Relaxed structures: Sc4ZrPd5

Films of Sc4ZrPd5 were cut with (110) or (101) faces. Each has the bulk's composition, and bare surfaces. Indices refer to the conventional cell of the ordered crystal (P4/mmm). On the cubic axes of the simpler crystal in which Sc and Zr aren't told apart, (110) is of the type {110} and (101) is of the type {510}. The in-plane lattice was held at the bulk's, and all atoms relaxed.

The (101) surface of Sc4ZrPd5 (P4/mmm), 9.5 Å film, relaxed in r2SCAN:
30
Lattice="17.2238 0 0 0 3.2638 0 0 0 21.8716" pbc="T T F"
Sc 9.787 0 6.603
Pd 1.07 1.632 6.755
Sc 13.207 0 7.046
Pd 4.71 1.632 7.171
Pd 8.224 1.632 8.022
Pd 11.324 1.632 8.122
Sc 2.749 0 8.179
Zr 16.578 0 8.157
Sc 6.074 0 8.808
Pd 14.358 1.632 8.825
Sc 9.423 0 9.828
Pd 1.042 1.632 9.795
Pd 4.091 1.632 10.11
Sc 12.57 0 10.251
Zr 16.008 0 10.936
Pd 7.396 1.632 10.936
Sc 2.222 0 11.621
Pd 10.701 1.632 11.761
Sc 5.369 0 12.044
Pd 13.749 1.632 12.077
Pd 0.433 1.632 13.046
Sc 8.717 0 13.064
Sc 12.043 0 13.693
Zr 15.438 0 13.715
Pd 3.468 1.632 13.749
Pd 6.568 1.632 13.85
Pd 10.081 1.632 14.701
Sc 1.585 0 14.826
Pd 13.722 1.632 15.117
Sc 5.004 0 15.269

The (101) surface of Sc4ZrPd5 (P4/mmm), 9.5 Å film, relaxed in PBEsol:
30
Lattice="17.1573 0 0 0 3.224 0 0 0 21.8716" pbc="T T F"
Sc 9.775 0 6.652
Pd 1.052 1.612 6.754
Sc 13.171 0 7.11
Pd 4.716 1.612 7.197
Zr 16.509 0 8.149
Pd 8.203 1.612 8.059
Sc 2.738 0 8.152
Pd 11.286 1.612 8.195
Sc 6.056 0 8.832
Pd 14.301 1.612 8.906
Pd 1.013 1.612 9.751
Sc 9.401 0 9.855
Pd 4.045 1.612 10.085
Sc 12.524 0 10.3
Zr 15.946 0 10.936
Pd 7.367 1.612 10.936
Sc 2.211 0 11.572
Pd 10.689 1.612 11.787
Sc 5.333 0 12.017
Pd 13.721 1.612 12.121
Sc 8.679 0 13.039
Pd 0.433 1.612 12.966
Sc 11.996 0 13.72
Zr 15.383 0 13.723
Pd 3.448 1.612 13.677
Pd 6.532 1.612 13.813
Pd 10.018 1.612 14.675
Sc 1.563 0 14.762
Pd 13.682 1.612 15.118
Sc 4.959 0 15.219
